Mg2Zn2TeSe3 (Fmm2)

Mg2Zn2TeSe3 was modelled from CdZnTe2 (P-4m2; itself made from CdTe by substitution) by replacing 75% of the Te by Se in an ordered pattern, then replacing Cd by Mg.

How was it computed?
VASP relaxed the cell in PBE, with PBE PAW potentials (Mg, Zn, Se, Te), a 450 eV cutoff, Gaussian smearing of 0.02 eV. That geometry also served for the hybrid r2SCAN0 (VASP). A copy was also relaxed with the machine-learned potential PET-OMat-S.

Computing times, on virtual CPUs of a shared server
Method | k-points | One run
PBE (VASP) | 4×4×4 | 63 s on 1 CPU
mBJ (VASP) | 4×4×4 | 2.4 min on 1 CPU
r2SCAN0 (VASP) | 3×3×3 | 4.9 min on 2 CPUs
PET-OMat-S | n/a | under 1 s on 1 CPU
One run is the wall time to compute the 8-atom cell from scratch, at fixed geometry with those k-points, plus any analysis of its bands, orbitals and charges, which differs between methods.

Spin-orbit coupling is left out of the properties listed below, though the crystal holds Te.

Where are the atoms?
The crystal is orthorhombic (Fmm2). Its primitive cell in POSCAR format:
Mg2Zn2TeSe3
1.0
4.2174 -4.2371 0
4.2174 4.2371 0
-4.2174 0 5.9992
Zn Mg Te Se
2 2 1 3
Direct
0.7357 0.2562 0.4919
0.2562 0.7357 0.4919
0.9915 0.9915 0.0114
0.5199 0.5199 0.0114
0.1192 0.1192 0.7383
0.6174 0.6174 0.7347
0.8801 0.3801 0.2602
0.3801 0.8801 0.2602

What does the calculation predict?
Band gap (eV): PBE gives 1.53, r2SCAN0 gives 3.50
Formation energy (eV/atom): PBE gives −0.878, PET-OMat-S gives −0.882
Volume per atom (Å³): PBE gives 26.80, PET-OMat-S gives 26.85
Mean static permittivity: PBE gives 9.4
Bulk modulus (GPa): PBE gives 47, PET-OMat-S gives 46
Harmonic-mean electron mass (m_e): PBE gives 0.136

In PBE the gap is direct; the valence edge is mainly Se p and Te p; the conduction edge is mainly Zn s and Se s.

What is known of its stability?
At 0 K, PBE finds no imaginary vibration at the zone centre.